Relaxed structures: Sc3AlN4

In Sc3AlN4, every Sc atom was replaced by Ti, Ga, Y or In. Each began in the structure of Sc3AlN4, and the atoms and the lattice relaxed within its symmetry.

Sc3AlN4 (R-3m), relaxed in r2SCAN+rVV10 (our DFT code):
{"group": "R-3m", "cell": {"a": 3.105, "c": 30.294}, "sites": [["Al", "3b", 0, 0, 0.5], ["N", "6c", 0, 0, 0.1296], ["N", "6c", 0, 0, 0.3765], ["Sc", "3a", 0, 0, 0], ["Sc", "6c", 0, 0, 0.2469]]}

Ti3AlN4 (R-3m), relaxed in PBEsol (our DFT code):
{"group": "R-3m", "cell": {"a": 2.942, "c": 29.08}, "sites": [["Al", "3b", 0, 0, 0.5], ["N", "6c", 0, 0, 0.1278], ["N", "6c", 0, 0, 0.3755], ["Ti", "3a", 0, 0, 0], ["Ti", "6c", 0, 0, 0.2507]]}

Ti3AlN4 (R-3m), relaxed in r2SCAN+rVV10 (our DFT code):
{"group": "R-3m", "cell": {"a": 2.951, "c": 29.174}, "sites": [["Al", "3b", 0, 0, 0.5], ["N", "6c", 0, 0, 0.128], ["N", "6c", 0, 0, 0.3757], ["Ti", "3a", 0, 0, 0], ["Ti", "6c", 0, 0, 0.2505]]}

Ti3AlN4 (R-3m), relaxed in LDA (CP2K):
{"group": "R-3m", "cell": {"a": 2.918, "c": 28.848}, "sites": [["Al", "3b", 0, 0, 0.5], ["N", "6c", 0, 0, 0.1278], ["N", "6c", 0, 0, 0.3755], ["Ti", "3a", 0, 0, 0], ["Ti", "6c", 0, 0, 0.2506]]}

Ga3AlN4 (R-3m), relaxed in r2SCAN (our DFT code):
{"group": "R-3m", "cell": {"a": 2.951, "c": 28.935}, "sites": [["Al", "3b", 0, 0, 0.5], ["Ga", "3a", 0, 0, 0], ["Ga", "6c", 0, 0, 0.2489], ["N", "6c", 0, 0, 0.1272], ["N", "6c", 0, 0, 0.3756]]}

Ga3AlN4 (R-3m), relaxed in r2SCAN+rVV10 (our DFT code):
{"group": "R-3m", "cell": {"a": 2.946, "c": 28.882}, "sites": [["Al", "3b", 0, 0, 0.5], ["Ga", "3a", 0, 0, 0], ["Ga", "6c", 0, 0, 0.2489], ["N", "6c", 0, 0, 0.1272], ["N", "6c", 0, 0, 0.3756]]}

Y3AlN4 (R-3m), relaxed in r2SCAN (our DFT code):
{"group": "R-3m", "cell": {"a": 3.343, "c": 32.359}, "sites": [["Al", "3b", 0, 0, 0.5], ["N", "6c", 0, 0, 0.1324], ["N", "6c", 0, 0, 0.3777], ["Y", "3a", 0, 0, 0], ["Y", "6c", 0, 0, 0.2444]]}

Y3AlN4 (R-3m), relaxed in r2SCAN+rVV10 (our DFT code):
{"group": "R-3m", "cell": {"a": 3.336, "c": 32.292}, "sites": [["Al", "3b", 0, 0, 0.5], ["N", "6c", 0, 0, 0.1324], ["N", "6c", 0, 0, 0.3777], ["Y", "3a", 0, 0, 0], ["Y", "6c", 0, 0, 0.2444]]}

Ga3AlN4 (R-3m), held on the lattice of Sc3AlN4, relaxed in r2SCAN (our DFT code):
{"group": "R-3m", "cell": {"a": 3.111, "c": 30.347}, "sites": [["Al", "3b", 0, 0, 0.5], ["Ga", "3a", 0, 0, 0], ["Ga", "6c", 0, 0, 0.249], ["N", "6c", 0, 0, 0.1273], ["N", "6c", 0, 0, 0.3756]]}

Ga3AlN4 (R-3m), held on the lattice of Sc3AlN4, relaxed in r2SCAN+rVV10 (our DFT code):
{"group": "R-3m", "cell": {"a": 3.105, "c": 30.293}, "sites": [["Al", "3b", 0, 0, 0.5], ["Ga", "3a", 0, 0, 0], ["Ga", "6c", 0, 0, 0.249], ["N", "6c", 0, 0, 0.1272], ["N", "6c", 0, 0, 0.3756]]}
